Trigonal BaSn2Te3 from first principles

BaSn2Te3 was modelled from SrSn2Te3 (P-3m1) by replacing Sr by Ba.

How was it computed?
r2SCAN: meta-GGA DFT (VASP), gave the structure
HSE06: hybrid DFT (VASP), at the r2SCAN geometry
PBEsol: plane-wave DFT (VASP), relaxed for itself

Computing times, on virtual CPUs of a shared Intel Xeon server
Method | k-points | One run
r2SCAN (VASP) | 7×7×2 | not given
PBEsol (VASP) | 7×7×2 | not given
GLLB-SC (GPAW) | 7×7×2 | 96 s on 2 CPUs
TM (VASP) | 7×7×2 | not given
HSE06 (VASP) | 4×4×1 | not given
Hartree-Fock (VASP) | 4×4×1 | not given
One run is the wall time to compute the 6-atom cell from scratch, at fixed geometry with those k-points, plus any analysis of its bands, orbitals and charges, which differs between methods.

Spin-orbit coupling is left out of the properties listed below, though the crystal holds Te.

Where are the atoms?
The crystal is trigonal (P-3m1). Its primitive cell in extended XYZ format, in Å:
6
Lattice="4.6646 0 0 -2.3323 4.0397 0 0 0 11.553" pbc="T T T"
Ba 0 0 0
Sn 0 2.693 3.991
Sn 2.332 1.347 7.562
Te 0 0 5.776
Te 0 2.693 9.369
Te 2.332 1.347 2.184

Ba has 6 Te at 3.47 Å; Sn has 6 Te at 3.23 to 3.24 Å.

What does the calculation predict?
Property | Method and value
Band gap (eV) | r2SCAN gives 0.97, HSE06 gives 1.16, PBEsol gives 0.66
Formation energy (eV/atom) | r2SCAN gives −0.824, PBEsol gives −0.737
Volume per atom (Å³) | r2SCAN gives 36.28, PBEsol gives 34.72
Bulk modulus (GPa) | PBEsol gives 41
Harmonic-mean electron mass (m_e) | r2SCAN gives 0.202, PBEsol gives 0.167
Harmonic-mean hole mass (m_e) | r2SCAN gives 0.20, PBEsol gives 0.18

In r2SCAN the gap is direct; the valence edge is mainly Te p and Sn s; the conduction edge is mainly Sn p. Hartree-Fock typically makes a semiconductor's gap 5.9 eV too wide. Hartree-Fock in the program VASP disagrees on the band gap, giving 5.03 eV.

What is known of its stability?
At 0 K, r2SCAN finds no imaginary vibration at the zone centre.